Computed properties of ScRh2CoB (P4/mmm)

ScRh2CoB was modelled from ScRh2NiB (P4/mmm) by replacing Ni by Co.

How was it computed?
The geometry is from PBEsol (VASP, 520 eV cutoff) under symmetry constraints. Single-point runs followed with mBEEF (VASP). Values from the machine-learned potential PET-OMat-S and r2SCAN (GPAW) follow a separate relaxation.

Computing times, on virtual CPUs of a shared Intel Xeon server
Method | k-points | One run
PBEsol (VASP) | 10×10×10 | not given
mBEEF (VASP) | 10×10×10 | not given
r2SCAN (GPAW) | 10×10×10 | 11 min on 8 CPUs
PET-OMat-S | n/a | under 1 s on 1 CPU
One run is the wall time to compute the 5-atom cell from scratch, at fixed geometry with those k-points, plus any analysis of its bands, orbitals and charges, which differs between methods.

mBEEF is a meta-GGA that was fitted to molecules, solids and adsorption together. The density of states is a broadened average over interpolated bands, and can be 20% or more from the value at the Fermi level itself. Bulk ScRh2CoB was computed with parallel spins. At its relaxed geometry under PBEsol, the lower of two antiparallel starts ends about 30 meV per magnetic atom higher, and no other order was tried.

Where are the atoms?
The crystal is tetragonal (P4/mmm). Its primitive cell in extended XYZ format, in Å:
5
Lattice="4.0607 0 0 0 4.0607 0 0 0 3.8691" pbc="T T T"
B 2.03 2.03 1.935
Sc 0 0 0
Co 2.03 2.03 0
Rh 0 2.03 1.935
Rh 2.03 0 1.935

What is known of its stability?
At 0 K, PET-OMat-S finds no imaginary vibration in a supercell of 40 atoms.

What does the calculation predict?
Property | PBEsol | PET-OMat-S | mBEEF | r2SCAN
Formation energy (eV/atom) | −0.639 | −0.635 | n/a | −0.652
Spin moment per atom (μB) | 0.19 | n/a | 0.20 | 0.20
Volume per atom (Å³) | 12.76 | 13.22 | n/a | 13.11
Bulk modulus (GPa) | n/a | 181 | n/a | n/a
Density of states at E_F (states/eV per atom) | 0.44 | n/a | 0.25 | 0.28

It has no band gap in PBEsol, and the states at the Fermi level are mainly Co d and Rh d. Local-orbital LDA in the program SIESTA disagrees on the density of states at E_F, giving 0.66 states/eV per atom.